Relaxed structures: CaMnIrGe2

In CaMnIrGe2, every Mn atom was replaced by V, Cr or Fe. Each began in the structure of CaMnIrGe2, and the atoms and the lattice relaxed within its symmetry.

CaMnIrGe2 (I-4m2), spin-polarized, relaxed in LDA (our DFT code):
{"group": "I-4m2", "cell": {"a": 3.978, "c": 10.545}, "sites": [["Ca", "2a", 0, 0, 0], ["Ge", "4e", 0, 0, 0.38], ["Ir", "2d", 0, 0.5, 0.75], ["Mn", "2c", 0, 0.5, 0.25]]}

CaMnIrGe2 (I-4m2), spin-polarized, relaxed in BEEF-vdW (VASP):
{"group": "I-4m2", "cell": {"a": 4.085, "c": 10.897}, "sites": [["Ca", "2a", 0, 0, 0], ["Ge", "4e", 0, 0, 0.3799], ["Ir", "2d", 0, 0.5, 0.75], ["Mn", "2c", 0, 0.5, 0.25]]}

CaVIrGe2 (I-4m2), spin-polarized, relaxed in LDA (our DFT code):
{"group": "I-4m2", "cell": {"a": 3.999, "c": 10.686}, "sites": [["Ca", "2a", 0, 0, 0], ["Ge", "4e", 0, 0, 0.3825], ["Ir", "2d", 0, 0.5, 0.75], ["V", "2c", 0, 0.5, 0.25]]}

CaVIrGe2 (I-4m2), spin-polarized, relaxed in r2SCAN (our DFT code) (doubtful):
{"group": "I-4m2", "cell": {"a": 4.099, "c": 10.799}, "sites": [["Ca", "2a", 0, 0, 0], ["Ge", "4e", 0, 0, 0.3805], ["Ir", "2d", 0, 0.5, 0.75], ["V", "2c", 0, 0.5, 0.25]]}

CaCrIrGe2 (I-4m2), spin-polarized, relaxed in LDA (our DFT code):
{"group": "I-4m2", "cell": {"a": 4.022, "c": 10.494}, "sites": [["Ca", "2a", 0, 0, 0], ["Cr", "2c", 0, 0.5, 0.25], ["Ge", "4e", 0, 0, 0.379], ["Ir", "2d", 0, 0.5, 0.75]]}

CaCrIrGe2 (I-4m2), spin-polarized, relaxed in r2SCAN (our DFT code):
{"group": "I-4m2", "cell": {"a": 4.098, "c": 10.779}, "sites": [["Ca", "2a", 0, 0, 0], ["Cr", "2c", 0, 0.5, 0.25], ["Ge", "4e", 0, 0, 0.3798], ["Ir", "2d", 0, 0.5, 0.75]]}

CaFeIrGe2 (I-4m2), spin-polarized, relaxed in LDA (our DFT code):
{"group": "I-4m2", "cell": {"a": 4.033, "c": 10.089}, "sites": [["Ca", "2a", 0, 0, 0], ["Fe", "2c", 0, 0.5, 0.25], ["Ge", "4e", 0, 0, 0.3727], ["Ir", "2d", 0, 0.5, 0.75]]}

CaFeIrGe2 (I-4m2), spin-polarized, relaxed in BEEF-vdW (VASP):
{"group": "I-4m2", "cell": {"a": 4.132, "c": 10.452}, "sites": [["Ca", "2a", 0, 0, 0], ["Fe", "2c", 0, 0.5, 0.25], ["Ge", "4e", 0, 0, 0.373], ["Ir", "2d", 0, 0.5, 0.75]]}
